TiRh4ZnCdAl (P4mm)

This crystal was built from TiRh4Zn2Al (P4/mmm) by making a 2 + 2 superlattice of Zn and Cd (001) planes.

Method
We optimised the atoms and lattice with plane-wave r2SCAN in VASP, keeping the symmetry. For comparison we relaxed it with the machine-learned potential PET-MAD-S 1.6.

Computing times, on virtual CPUs of a shared Intel Xeon server
Method | k-points | One run
r2SCAN (VASP) | 7×7×3 | 3.7 min on 8 CPUs
PET-MAD-S 1.6 | n/a | under 1 s on 1 CPU
One run is the wall time to compute the 16-atom cell from scratch, at fixed geometry with those k-points, plus any analysis of its bands, orbitals and charges, which differs between methods.

The density of states is a broadened average over interpolated bands, and can be 20% or more from the value at the Fermi level itself.

Structure
Tetragonal, P4mm (No. 99), with a = 4.304 Å, c = 12.371 Å
Al 1b (1/2, 1/2, 0.2452), 1b (1/2, 1/2, 0.7551)
Ti 1a (0, 0, 0.9949), 1a (0, 0, 0.5047)
Cd 1a (0, 0, 0.2459), 1b (1/2, 1/2, 0.5046)
Zn 1a (0, 0, 0.7537), 1b (1/2, 1/2, 0.9958)
Rh 2c (0, 1/2, 0.1161), 2c (0, 1/2, 0.6377), 2c (0, 1/2, 0.3736), 2c (0, 1/2, 0.8727)

Properties
Property | Method and value
Formation energy (eV/atom) | r2SCAN gives −0.721, PET-MAD-S 1.6 gives −0.719
Volume per atom (Å³) | r2SCAN gives 14.32, PET-MAD-S 1.6 gives 14.37
Bulk modulus (GPa) | PET-MAD-S 1.6 gives 179
Density of states within 0.4 eV of E_F (states/eV per atom) | r2SCAN gives 0.26

It has no band gap in r2SCAN, and the states at the Fermi level are mainly Rh d.

Stability
At 0 K, PET-MAD-S 1.6 finds no imaginary vibration in a supercell of 64 atoms.